Computed properties of La2Ga2P2SbAs (Pmm2)

This crystal was built from InGaPAs (Pmm2; itself made from GaAs by substitution) by making a 1 + 1 superlattice of As and Sb (001) planes ({001} on the underlying tetragonal axes), then replacing In by La.

We optimised the atoms and lattice with plane-wave PBE in VASP, keeping the symmetry. For comparison we relaxed it with the machine-learned potential SevenNet-0.

Computing times, on virtual CPUs of a shared server
Method | k-points | One run
PBE (VASP) | 9×8×3 | 7.6 min on 1 CPU
SevenNet-0 | n/a | under 1 s on 1 CPU
One run is the wall time to compute the 8-atom cell from scratch, at fixed geometry with those k-points, plus any analysis of its bands, orbitals and charges, which differs between methods.

A machine-learned potential finds that this structure, once disturbed, distorts and gains at least 258 meV per atom. The density of states is a broadened average over interpolated bands, and can be 20% or more from the value at the Fermi level itself. The formation energy's elemental references include orthorhombic P.

Property | Method and value
Formation energy (eV/atom) | PBE gives −0.461, SevenNet-0 gives −0.503
Volume per atom (Å³) | PBE gives 30.98, SevenNet-0 gives 30.62
Density of states at E_F (states/eV per atom) | PBE gives 0.24

It has no band gap in PBE, and the states at the Fermi level are mainly La d and Sb p.

At 0 K, SevenNet-0 finds it unstable, with imaginary vibration at the zone centre (down to 47i cm⁻¹).

The crystal is orthorhombic (Pmm2). Its primitive cell in POSCAR format:
La2Ga2P2SbAs
1.0
4.1067 0 0
0 4.4291 0
0 0 13.6267
P Ga Sb As La
2 2 1 1 2
Direct
0.5 0 0.0961
0.5 0 0.6154
0 0 0.9969
0 0 0.5189
0 0.5 0.4033
0 0.5 0.8984
0.5 0.5 0.2238
0.5 0.5 0.7474